Relaxed structures: LiAu2Sb2

In LiAu2Sb2, every Li atom was replaced by Cu, Zn, Ag or In. Each began in the structure of LiAu2Sb2, and the atoms and the lattice relaxed within its symmetry.

LiAu2Sb2 (I4/mmm), unstable to distortion according to a learned potential, relaxed in PBE (VASP):
{"group": "I4/mmm", "cell": {"a": 4.644, "c": 11.909}, "sites": [["Au", "4d", 0, 0.5, 0.25], ["Li", "2a", 0, 0, 0], ["Sb", "4e", 0, 0, 0.3802]]}

CuAu2Sb2 (I4/mmm), held on the lattice of LiAu2Sb2, relaxed in PBE (VASP):
{"group": "I4/mmm", "cell": {"a": 4.642, "c": 11.917}, "sites": [["Au", "4d", 0, 0.5, 0.25], ["Cu", "2a", 0, 0, 0], ["Sb", "4e", 0, 0, 0.3796]]}
